Relaxed structures: Ca5Mg4Y

One point defect at a time was put into Ca5Mg4Y: Ca-on-Mg antisite (site 1 of 2); Ca vacancy (site 3 of 3); Y vacancy. The perfect cell has 40 atoms. Its lattice was held, and the atoms relaxed.

Ca5Mg4Y (P4/mmm), relaxed in PBEsol:
{"group": "P4/mmm", "cell": {"a": 3.858, "c": 21.029}, "sites": [["Ca", "1a", 0, 0, 0], ["Ca", "2g", 0, 0, 0.1923], ["Ca", "2g", 0, 0, 0.3842], ["Mg", "2h", 0.5, 0.5, 0.0952], ["Mg", "2h", 0.5, 0.5, 0.2894], ["Y", "1d", 0.5, 0.5, 0.5]]}

Ca5Mg4Y (P4/mmm), relaxed in r2SCAN+D3(BJ)-ATM:
{"group": "P4/mmm", "cell": {"a": 3.883, "c": 21.283}, "sites": [["Ca", "1a", 0, 0, 0], ["Ca", "2g", 0, 0, 0.1901], ["Ca", "2g", 0, 0, 0.3805], ["Mg", "2h", 0.5, 0.5, 0.094], ["Mg", "2h", 0.5, 0.5, 0.2862], ["Y", "1d", 0.5, 0.5, 0.5]]}

A neutral Ca-on-Mg antisite (site 1 of 2) in Ca5Mg4Y (P4/mmm), 40-atom cell, relaxed in r2SCAN:
{"group": "I4mm", "cell": {"a": 7.819, "c": 42.794}, "sites": [["Ca", "2a", 0, 0, 0.298], ["Ca", "8c", 0.2404, 0.2404, 0.8485], ["Ca", "8c", 0.2422, 0.2422, 0.7471], ["Ca", "8c", 0.2477, 0.2477, 0.4422], ["Ca", "8c", 0.2481, 0.2481, 0.1532], ["Ca", "8c", 0.2496, 0.2496, 0.059], ["Mg", "2a", 0, 0, 0.1053], ["Mg", "2a", 0, 0, 0.2032], ["Mg", "2a", 0, 0, 0.3927], ["Mg", "2a", 0, 0, 0.6058], ["Mg", "2a", 0, 0, 0.699], ["Mg", "2a", 0, 0, 0.797], ["Mg", "2a", 0, 0, 0.8983], ["Mg", "4b", 0, 0.5, 0.1053], ["Mg", "4b", 0, 0.5, 0.2006], ["Mg", "4b", 0, 0.5, 0.2974], ["Mg", "4b", 0, 0.5, 0.396], ["Y", "2a", 0, 0, 0.501], ["Y", "2a", 0, 0, 0.9998], ["Y", "4b", 0, 0.5, 0.0007]]}

A neutral Ca-on-Mg antisite (site 1 of 2) in Ca5Mg4Y (P4/mmm), 40-atom cell, relaxed in PBEsol:
{"group": "I4mm", "cell": {"a": 7.716, "c": 42.058}, "sites": [["Ca", "2a", 0, 0, 0.2988], ["Ca", "8c", 0.2404, 0.2404, 0.8496], ["Ca", "8c", 0.2427, 0.2427, 0.7471], ["Ca", "8c", 0.2474, 0.2474, 0.4438], ["Ca", "8c", 0.2484, 0.2484, 0.1522], ["Ca", "8c", 0.2491, 0.2491, 0.0574], ["Mg", "2a", 0, 0, 0.1041], ["Mg", "2a", 0, 0, 0.2023], ["Mg", "2a", 0, 0, 0.3941], ["Mg", "2a", 0, 0, 0.6041], ["Mg", "2a", 0, 0, 0.6987], ["Mg", "2a", 0, 0, 0.7976], ["Mg", "2a", 0, 0, 0.8998], ["Mg", "4b", 0, 0.5, 0.1039], ["Mg", "4b", 0, 0.5, 0.2], ["Mg", "4b", 0, 0.5, 0.2979], ["Mg", "4b", 0, 0.5, 0.3974], ["Y", "2a", 0, 0, 0.5012], ["Y", "2a", 0, 0, 0.9996], ["Y", "4b", 0, 0.5, 0.0006]]}

A neutral Ca vacancy (site 3 of 3) in Ca5Mg4Y (P4/mmm), 40-atom cell, relaxed in r2SCAN:
{"group": "I4mm", "cell": {"a": 7.819, "c": 42.794}, "sites": [["Ca", "2a", 0, 0, 0.0026], ["Ca", "2a", 0, 0, 0.0913], ["Ca", "2a", 0, 0, 0.3072], ["Ca", "2a", 0, 0, 0.4032], ["Ca", "2a", 0, 0, 0.4965], ["Ca", "2a", 0, 0, 0.6041], ["Ca", "2a", 0, 0, 0.6905], ["Ca", "2a", 0, 0, 0.8053], ["Ca", "2a", 0, 0, 0.9025], ["Ca", "4b", 0, 0.5, 0.0007], ["Ca", "4b", 0, 0.5, 0.0993], ["Ca", "4b", 0, 0.5, 0.1915], ["Ca", "4b", 0, 0.5, 0.3051], ["Ca", "4b", 0, 0.5, 0.403], ["Mg", "8c", 0.2087, 0.2087, 0.1512], ["Mg", "8c", 0.2322, 0.2322, 0.5487], ["Mg", "8c", 0.244, 0.244, 0.952], ["Mg", "8c", 0.2485, 0.2485, 0.8538], ["Y", "8c", 0.2451, 0.2451, 0.2458]]}

A neutral Ca vacancy (site 3 of 3) in Ca5Mg4Y (P4/mmm), 40-atom cell, relaxed in PBEsol:
{"group": "I4mm", "cell": {"a": 7.716, "c": 42.058}, "sites": [["Ca", "2a", 0, 0, 0.003], ["Ca", "2a", 0, 0, 0.0925], ["Ca", "2a", 0, 0, 0.3065], ["Ca", "2a", 0, 0, 0.4018], ["Ca", "2a", 0, 0, 0.4966], ["Ca", "2a", 0, 0, 0.6058], ["Ca", "2a", 0, 0, 0.6927], ["Ca", "2a", 0, 0, 0.8017], ["Ca", "2a", 0, 0, 0.9019], ["Ca", "4b", 0, 0.5, 0.0008], ["Ca", "4b", 0, 0.5, 0.1007], ["Ca", "4b", 0, 0.5, 0.1931], ["Ca", "4b", 0, 0.5, 0.303], ["Ca", "4b", 0, 0.5, 0.402], ["Mg", "8c", 0.2094, 0.2094, 0.153], ["Mg", "8c", 0.2322, 0.2322, 0.5496], ["Mg", "8c", 0.2446, 0.2446, 0.9515], ["Mg", "8c", 0.2454, 0.2454, 0.8522], ["Y", "8c", 0.2411, 0.2411, 0.2453]]}

A neutral Y vacancy in Ca5Mg4Y (P4/mmm), 40-atom cell, relaxed in r2SCAN:
{"group": "Imm2", "cell": {"a": 7.819, "b": 42.794, "c": 7.819}, "sites": [["Ca", "8e", 0.2407, 0.0509, 0.2533], ["Ca", "8e", 0.2449, 0.4371, 0.2517], ["Ca", "8e", 0.2478, 0.3485, 0.2518], ["Ca", "8e", 0.2493, 0.3434, 0.7496], ["Ca", "8e", 0.2498, 0.2482, 0.2504], ["Mg", "4d", 0, 0.1038, 0.0267], ["Mg", "4d", 0, 0.1067, 0.4766], ["Mg", "4d", 0, 0.2016, 0.5163], ["Mg", "4d", 0, 0.2026, 0.9849], ["Mg", "4d", 0, 0.2973, 0.0151], ["Mg", "4d", 0, 0.2974, 0.4858], ["Mg", "4d", 0, 0.3964, 0.5352], ["Mg", "4d", 0, 0.3968, 0.9674], ["Y", "2a", 0, 0, 0.9217], ["Y", "2b", 0, 0.5, 0.0368], ["Y", "2b", 0, 0.5, 0.485]]}

A neutral Y vacancy in Ca5Mg4Y (P4/mmm), 40-atom cell, relaxed in PBEsol:
{"group": "Imm2", "cell": {"a": 7.716, "b": 42.058, "c": 7.716}, "sites": [["Ca", "8e", 0.2402, 0.0492, 0.2546], ["Ca", "8e", 0.2458, 0.4384, 0.2508], ["Ca", "8e", 0.2477, 0.3495, 0.2521], ["Ca", "8e", 0.2489, 0.344, 0.749], ["Ca", "8e", 0.2499, 0.2478, 0.2502], ["Mg", "4d", 0, 0.1025, 0.0271], ["Mg", "4d", 0, 0.106, 0.4761], ["Mg", "4d", 0, 0.2011, 0.5173], ["Mg", "4d", 0, 0.2021, 0.9833], ["Mg", "4d", 0, 0.2977, 0.484], ["Mg", "4d", 0, 0.2978, 0.0165], ["Mg", "4d", 0, 0.3978, 0.5347], ["Mg", "4d", 0, 0.3979, 0.9679], ["Y", "2a", 0, 0, 0.925], ["Y", "2b", 0, 0.5, 0.0385], ["Y", "2b", 0, 0.5, 0.4829]]}

A neutral Y vacancy in Ca5Mg4Y (P4/mmm), 40-atom cell, relaxed in r2SCAN+D3(BJ)-ATM:
{"group": "Imm2", "cell": {"a": 7.766, "b": 42.566, "c": 7.766}, "sites": [["Ca", "8e", 0.2396, 0.0504, 0.2541], ["Ca", "8e", 0.245, 0.4368, 0.2515], ["Ca", "8e", 0.2476, 0.3485, 0.252], ["Ca", "8e", 0.2492, 0.3433, 0.7496], ["Ca", "8e", 0.2498, 0.2481, 0.2505], ["Mg", "4d", 0, 0.1038, 0.0279], ["Mg", "4d", 0, 0.1067, 0.4758], ["Mg", "4d", 0, 0.2016, 0.5168], ["Mg", "4d", 0, 0.2026, 0.9845], ["Mg", "4d", 0, 0.2973, 0.0156], ["Mg", "4d", 0, 0.2973, 0.4854], ["Mg", "4d", 0, 0.3965, 0.5364], ["Mg", "4d", 0, 0.3968, 0.9665], ["Y", "2a", 0, 0, 0.9152], ["Y", "2b", 0, 0.5, 0.0385], ["Y", "2b", 0, 0.5, 0.4848]]}
